Relaxed structures: TiNiSi4

In TiNiSi4, every Ti atom was replaced by V, Zr or Hf. Each began in the structure of TiNiSi4, and the atoms and the lattice relaxed within its symmetry.

VNiSi4 (R-3m), held on the lattice of TiNiSi4, relaxed in PBEsol (VASP):
{"group": "R-3m", "cell": {"a": 3.642, "c": 22.649}, "sites": [["Ni", "3b", 0, 0, 0.5], ["Si", "6c", 0, 0, 0.1193], ["Si", "6c", 0, 0, 0.3953], ["V", "3a", 0, 0, 0]]}
